Orthorhombic La2Y2GePTe2 from first principles

La2Y2GePTe2 was derived from La4GePTe2 (P2/m) by rearranging the Ge and Te atoms into a pattern of space group Cmmm, then making a 2 + 2 superlattice of La and Y (001) planes ({100} on the underlying tetragonal axes).

How was it computed?
Structure relaxed by r2SCAN in a DFT program. Relaxed separately: the hybrid HSE06 and PBEsol.

Computing times, on virtual CPUs of a shared AMD EPYC server
Method | k-points | One run
r2SCAN | 4×4×4 | 3.1 min on 2 CPUs
PBEsol | 4×4×4 | 2 min on 1 CPU
r2SCAN+SOC | 4×4×4 | 6.1 min on 6 CPUs
HSE06 | 4×4×4 | 74 s on 12 CPUs
One run is the wall time to compute the 16-atom cell from scratch, at fixed geometry with those k-points, plus any analysis of its bands, orbitals and charges, which differs between methods.

The formation energy's elemental references include orthorhombic P. HSE06 tends to make a metal's bands too wide and its moments too large, so a GGA is often nearer to measurement. The density of states is a broadened average over interpolated bands, and can be 20% or more from the value at the Fermi level itself.

Where are the atoms?
data_La2Y2GePTe2
_symmetry_space_group_name_H-M 'Cmm2'
_symmetry_Int_Tables_number 35
_cell_length_a 8.715
_cell_length_b 12.339
_cell_length_c 8.727
_cell_angle_alpha 90
_cell_angle_beta 90
_cell_angle_gamma 90
loop_
_atom_site_label
_atom_site_fract_x
_atom_site_fract_y
_atom_site_fract_z
P1 0 0 0.7615
P2 0 0 0.2381
Te1 0.25 0.25 0.988
Te2 0.25 0.25 0.5114
Ge1 0 0.5 0.7588
Ge2 0 0.5 0.2421
Y1 0.2446 0 0.9987
La1 0.2476 0 0.503
Y2 0 0.2533 0.7518
La2 0 0.249 0.2469

What does the calculation predict?
Property | Method and value
Formation energy (eV/atom) | r2SCAN gives −1.544, HSE06 gives −1.527, PBEsol gives −1.345
Volume per atom (Å³) | r2SCAN gives 29.33, HSE06 gives 28.99, PBEsol gives 28.04
Density of states within 0.4 eV of E_F (states/eV per atom) | r2SCAN gives 0.29, HSE06 gives 0.24, PBEsol gives 0.35

It has no band gap in r2SCAN, and the states at the Fermi level are mainly La d and Y d. It has none in HSE06 either.

What is known of its stability?
At 0 K, the machine-learned potential PET-MAD-S 1.6 finds it unstable, with imaginary vibration at the zone centre (down to 50i cm⁻¹).